Orthorhombic Ag2CdHfSSe3 from first principles

This crystal was built from Ag2CdSnSSe3 (Cm) by rearranging the Cd and Sn atoms into a pattern of space group Amm2, then replacing Sn by Hf.

How was it computed?
r2SCAN: meta-GGA DFT (VASP), gave the structure
HSE06: hybrid DFT (VASP), at the r2SCAN geometry
PBEsol: plane-wave DFT (VASP), relaxed for itself

Computing times, on virtual CPUs of a shared AMD EPYC server
Method | k-points | One run
r2SCAN (VASP) | 5×5×4 | 4.9 min on 8 CPUs
PBEsol (VASP) | 5×5×4 | 3.8 min on 6 CPUs
HSE06 (VASP) | 3×3×2 | 15 min on 16 CPUs
One run is the wall time to compute the 16-atom cell from scratch, at fixed geometry with those k-points, plus any analysis of its bands, orbitals and charges, which differs between methods.

The formation energy's elemental references include the S8 molecule.

Where are the atoms?
The crystal is orthorhombic (Amm2). Its primitive cell in POSCAR format:
Ag2CdHfSSe3
1.0
0.0027 -4.1467 6.1928
0.0027 4.1467 6.1928
-8.4485 0 0.0037
S Se Ag Cd Hf
2 6 4 2 2
Direct
0.1285 0.1285 0.0065
0.6391 0.6391 0.5065
0.1183 0.1183 0.5065
0.6275 0.6275 0.0065
0.6258 0.1068 0.7523
0.1068 0.6258 0.2606
0.1068 0.6258 0.7523
0.6258 0.1068 0.2606
0.261 0.7437 0.5065
0.779 0.198 0.0065
0.7437 0.261 0.5065
0.198 0.779 0.0065
0.2336 0.2336 0.759
0.2336 0.2336 0.254
0.7462 0.7462 0.2589
0.7462 0.7462 0.754

What does the calculation predict?
Property | Method and value
Band gap (eV) | r2SCAN gives 1.22, HSE06 gives 1.81, PBEsol gives 0.79
Formation energy (eV/atom) | r2SCAN gives −0.697, PBEsol gives −0.514
Volume per atom (Å³) | r2SCAN gives 27.12, PBEsol gives 26.07
Harmonic-mean electron mass (m_e) | r2SCAN gives 0.676

In r2SCAN the gap is indirect; the valence edge is mainly Se p and Ag d; the conduction edge is mainly Hf d. The machine-learned potential MACE-MPA-0 has no result, as it relaxes the crystal to another structure.